Relaxed structures: CrGeAl2

Hydrostatic pressure was applied to CrGeAl2. The atoms and the lattice relaxed at each pressure.

CrGeAl2 (I4/mmm), spin-polarized, relaxed in WC (GPAW):
{"group": "I4/mmm", "cell": {"a": 3.76, "c": 8.146}, "sites": [["Al", "4d", 0, 0.5, 0.25], ["Cr", "2a", 0, 0, 0], ["Ge", "2b", 0, 0, 0.5]]}

CrGeAl2 (I4/mmm), at 5 GPa, spin-polarized, relaxed in PBEsol (VASP):
{"group": "I4/mmm", "cell": {"a": 3.695, "c": 8.017}, "sites": [["Al", "4d", 0, 0.5, 0.25], ["Cr", "2a", 0, 0, 0], ["Ge", "2b", 0, 0, 0.5]]}

CrGeAl2 (I4/mmm), at 5 GPa, spin-polarized, relaxed in r2SCAN (GPAW):
{"group": "I4/mmm", "cell": {"a": 3.755, "c": 8.075}, "sites": [["Al", "4d", 0, 0.5, 0.25], ["Cr", "2a", 0, 0, 0], ["Ge", "2b", 0, 0, 0.5]]}

CrGeAl2 (I4/mmm), at 10 GPa, spin-polarized, relaxed in PBEsol (VASP):
{"group": "I4/mmm", "cell": {"a": 3.65, "c": 7.931}, "sites": [["Al", "4d", 0, 0.5, 0.25], ["Cr", "2a", 0, 0, 0], ["Ge", "2b", 0, 0, 0.5]]}

CrGeAl2 (I4/mmm), at 10 GPa, spin-polarized, relaxed in r2SCAN (GPAW):
{"group": "I4/mmm", "cell": {"a": 3.703, "c": 7.965}, "sites": [["Al", "4d", 0, 0.5, 0.25], ["Cr", "2a", 0, 0, 0], ["Ge", "2b", 0, 0, 0.5]]}

CrGeAl2 (I4/mmm), at 15 GPa, spin-polarized, relaxed in PBEsol (VASP):
{"group": "I4/mmm", "cell": {"a": 3.615, "c": 7.853}, "sites": [["Al", "4d", 0, 0.5, 0.25], ["Cr", "2a", 0, 0, 0], ["Ge", "2b", 0, 0, 0.5]]}

CrGeAl2 (I4/mmm), at 15 GPa, spin-polarized, relaxed in r2SCAN (GPAW):
{"group": "I4/mmm", "cell": {"a": 3.662, "c": 7.878}, "sites": [["Al", "4d", 0, 0.5, 0.25], ["Cr", "2a", 0, 0, 0], ["Ge", "2b", 0, 0, 0.5]]}

CrGeAl2 (I4/mmm), at 20 GPa, spin-polarized, relaxed in PBEsol (VASP):
{"group": "I4/mmm", "cell": {"a": 3.584, "c": 7.785}, "sites": [["Al", "4d", 0, 0.5, 0.25], ["Cr", "2a", 0, 0, 0], ["Ge", "2b", 0, 0, 0.5]]}

CrGeAl2 (I4/mmm), at 20 GPa, spin-polarized, relaxed in WC (GPAW):
{"group": "I4/mmm", "cell": {"a": 3.591, "c": 7.809}, "sites": [["Al", "4d", 0, 0.5, 0.25], ["Cr", "2a", 0, 0, 0], ["Ge", "2b", 0, 0, 0.5]]}

CrGeAl2 (I4/mmm), at 20 GPa, spin-polarized, relaxed in r2SCAN (GPAW):
{"group": "I4/mmm", "cell": {"a": 3.626, "c": 7.804}, "sites": [["Al", "4d", 0, 0.5, 0.25], ["Cr", "2a", 0, 0, 0], ["Ge", "2b", 0, 0, 0.5]]}
